Computed properties of ReC2 (P63/mmc)

This crystal was modelled from ReB2 (P63/mmc) by replacing B by C.

r2SCAN: meta-GGA DFT, gave the structure
PBEsol: plane-wave DFT, relaxed for itself

Computing times, on virtual CPUs of a shared Intel Xeon (Granite Rapids) server
Method | k-points | One run
r2SCAN | 14×14×5 | 24 s on 1 CPU
PBEsol | 14×14×5 | 11 s on 1 CPU
r2SCAN+SOC | 14×14×5 | 6.4 min on 2 CPUs
One run is the wall time to compute the 6-atom cell from scratch, at fixed geometry with those k-points, plus any analysis of its bands, orbitals and charges, which differs between methods.

A machine-learned potential finds that this structure, once disturbed, distorts and gains at least 933 meV per atom. The formation energy's elemental references include diamond-cubic C. The plasma energy is the unscreened one, from the bands' slopes on the Fermi surface, which was sampled on a fine grid of its own, and not on the k-mesh. It is not the plasmon's energy, which is shifted by transitions between bands. Among metals that have been measured, Drude fits to optical data mostly come within 10% of such values for simple and noble metals. They are up to about 40% lower for transition metals and their compounds, and lower still for strongly correlated ones. The mean over directions is a root mean square. Spin-orbit coupling can matter with Re: in tests on metals with 5d elements, it lowered the plasma energy by 5% typically and 17% at most. The product ρλ of resistivity and mean free path follows from the Fermi surface alone, which was sampled on a fine grid of its own, and not on the k-mesh. It assumes one mean free path λ for all electrons, and gives neither ρ nor λ by itself. The smaller it is, the less resistivity a thin film's or wire's surfaces add. As a guide to real films it is rough: among metals that have been measured, fits to resistivity against thickness match it for some, and are larger for most, at times tenfold. The mean over directions is a harmonic one. Spin-orbit coupling can matter with Re: in tests on W and Pt, it raised ρλ by 10 to 25%.

The crystal is hexagonal (P63/mmc). Its primitive cell in POSCAR format:
ReC2
1.0
3.1669 0 0
-1.5834 2.7426 0
0 0 6.6827
C Re
4 2
Direct
0.6667 0.3333 0.4072
0.3333 0.6667 0.9072
0.6667 0.3333 0.0928
0.3333 0.6667 0.5928
0.6667 0.3333 0.75
0.3333 0.6667 0.25

At 0 K, PBEsol finds it unstable, with imaginary vibration at the zone centre (down to 59i cm⁻¹). In r2SCAN it is unstable against its elements.

Formation energy (eV/atom): r2SCAN gives 1.376, PBEsol gives 1.328
Volume per atom (Å³): r2SCAN gives 9.67, PBEsol gives 9.44
Drude plasma energy (mean over directions), in eV: r2SCAN gives 7.57, PBEsol gives 7.27
Resistivity times mean free path, ρλ (mean over directions), in 10⁻¹⁶ Ω m²: r2SCAN gives 6.7, PBEsol gives 6.8

It has no band gap in r2SCAN, and the states at the Fermi level are mainly Re d, C p and C s.